Relaxed structures: Sc4PAsSb2

In Sc4PAsSb2, a fraction x of the Sb atoms was replaced by Bi. Every composition used one cell of 8 atoms with 2 of these sites, and the atoms and the lattice relaxed.

Sc4PAsSb2 (P2/m), relaxed in BEEF-vdW (VASP):
{"group": "P2/m", "cell": {"a": 6.849, "b": 3.956, "c": 7.047, "beta": 108.91}, "sites": [["As", "1f", 0, 0.5, 0.5], ["P", "1g", 0.5, 0, 0.5], ["Sb", "1a", 0, 0, 0], ["Sb", "1e", 0.5, 0.5, 0], ["Sc", "2m", 0.2465, 0, 0.7244], ["Sc", "2n", 0.2643, 0.5, 0.2785]]}

Sc4PAsSb2 (P2/m), relaxed in r2SCAN+SOC (our DFT code):
{"group": "P2/m", "cell": {"a": 6.842, "b": 3.953, "c": 6.995, "beta": 109.05}, "sites": [["As", "1f", 0, 0.5, 0.5], ["P", "1g", 0.5, 0, 0.5], ["Sb", "1a", 0, 0, 0], ["Sb", "1e", 0.5, 0.5, 0], ["Sc", "2m", 0.2461, 0, 0.7262], ["Sc", "2n", 0.2625, 0.5, 0.2761]]}

Sc4PAsSb2 (P2/m), relaxed in HSE06 (our DFT code):
{"group": "P2/m", "cell": {"a": 6.843, "b": 3.944, "c": 6.969, "beta": 109.06}, "sites": [["As", "1f", 0, 0.5, 0.5], ["P", "1g", 0.5, 0, 0.5], ["Sb", "1a", 0, 0, 0], ["Sb", "1e", 0.5, 0.5, 0], ["Sc", "2m", 0.2463, 0, 0.727], ["Sc", "2n", 0.2624, 0.5, 0.2753]]}

Sc4PAsSb2 (P2/m), relaxed in vdW-DF-cx (SIESTA):
{"group": "P2/m", "cell": {"a": 6.79, "b": 3.922, "c": 6.968, "beta": 108.95}, "sites": [["As", "1f", 0, 0.5, 0.5], ["P", "1g", 0.5, 0, 0.5], ["Sb", "1a", 0, 0, 0], ["Sb", "1e", 0.5, 0.5, 0], ["Sc", "2m", 0.2461, 0, 0.7251], ["Sc", "2n", 0.2635, 0.5, 0.2776]]}

Sc4PAsBiSb (P2/m), relaxed in r2SCAN (our DFT code):
{"group": "P2/m", "cell": {"a": 6.868, "b": 3.962, "c": 7.059, "beta": 108.9}, "sites": [["As", "1f", 0, 0.5, 0.5], ["Bi", "1a", 0, 0, 0], ["P", "1g", 0.5, 0, 0.5], ["Sb", "1e", 0.5, 0.5, 0], ["Sc", "2m", 0.2479, 0, 0.7237], ["Sc", "2n", 0.267, 0.5, 0.2811]]}

Sc4PAsBiSb (P2/m), relaxed in PBEsol (our DFT code):
{"group": "P2/m", "cell": {"a": 6.76, "b": 3.892, "c": 7.023, "beta": 108.64}, "sites": [["As", "1f", 0, 0.5, 0.5], ["Bi", "1a", 0, 0, 0], ["P", "1g", 0.5, 0, 0.5], ["Sb", "1e", 0.5, 0.5, 0], ["Sc", "2m", 0.2481, 0, 0.7215], ["Sc", "2n", 0.269, 0.5, 0.2841]]}

Sc4PAsBiSb (P2/m), relaxed in BEEF-vdW (VASP):
{"group": "P2/m", "cell": {"a": 6.881, "b": 3.96, "c": 7.132, "beta": 108.67}, "sites": [["As", "1f", 0, 0.5, 0.5], ["Bi", "1a", 0, 0, 0], ["P", "1g", 0.5, 0, 0.5], ["Sb", "1e", 0.5, 0.5, 0], ["Sc", "2m", 0.2488, 0, 0.721], ["Sc", "2n", 0.2702, 0.5, 0.285]]}

Sc4PAsBiSb (P2/m), relaxed in r2SCAN+SOC (our DFT code):
{"group": "P2/m", "cell": {"a": 6.87, "b": 3.962, "c": 7.047, "beta": 108.94}, "sites": [["As", "1f", 0, 0.5, 0.5], ["Bi", "1a", 0, 0, 0], ["P", "1g", 0.5, 0, 0.5], ["Sb", "1e", 0.5, 0.5, 0], ["Sc", "2m", 0.2482, 0, 0.7235], ["Sc", "2n", 0.2674, 0.5, 0.2814]]}

Sc4PAsBiSb (P2/m), relaxed in HSE06 (our DFT code):
{"group": "P2/m", "cell": {"a": 6.869, "b": 3.959, "c": 7.022, "beta": 108.98}, "sites": [["As", "1f", 0, 0.5, 0.5], ["Bi", "1a", 0, 0, 0], ["P", "1g", 0.5, 0, 0.5], ["Sb", "1e", 0.5, 0.5, 0], ["Sc", "2m", 0.2482, 0, 0.7248], ["Sc", "2n", 0.2664, 0.5, 0.2798]]}

Sc4PAsBiSb (P2/m), relaxed in vdW-DF-cx (SIESTA):
{"group": "P2/m", "cell": {"a": 6.816, "b": 3.926, "c": 7.043, "beta": 108.76}, "sites": [["As", "1f", 0, 0.5, 0.5], ["Bi", "1a", 0, 0, 0], ["P", "1g", 0.5, 0, 0.5], ["Sb", "1e", 0.5, 0.5, 0], ["Sc", "2m", 0.2482, 0, 0.7222], ["Sc", "2n", 0.2686, 0.5, 0.2833]]}

Sc4PAsBi2 (P2/m), relaxed in r2SCAN+SOC (our DFT code):
{"group": "P2/m", "cell": {"a": 6.886, "b": 3.976, "c": 7.107, "beta": 108.85}, "sites": [["As", "1f", 0, 0.5, 0.5], ["Bi", "1a", 0, 0, 0], ["Bi", "1e", 0.5, 0.5, 0], ["P", "1g", 0.5, 0, 0.5], ["Sc", "2m", 0.2439, 0, 0.7183], ["Sc", "2n", 0.2657, 0.5, 0.284]]}

Sc4PAsBi2 (P2/m), relaxed in HSE06 (our DFT code):
{"group": "P2/m", "cell": {"a": 6.888, "b": 3.975, "c": 7.085, "beta": 108.89}, "sites": [["As", "1f", 0, 0.5, 0.5], ["Bi", "1a", 0, 0, 0], ["Bi", "1e", 0.5, 0.5, 0], ["P", "1g", 0.5, 0, 0.5], ["Sc", "2m", 0.2444, 0, 0.7201], ["Sc", "2n", 0.2648, 0.5, 0.2821]]}
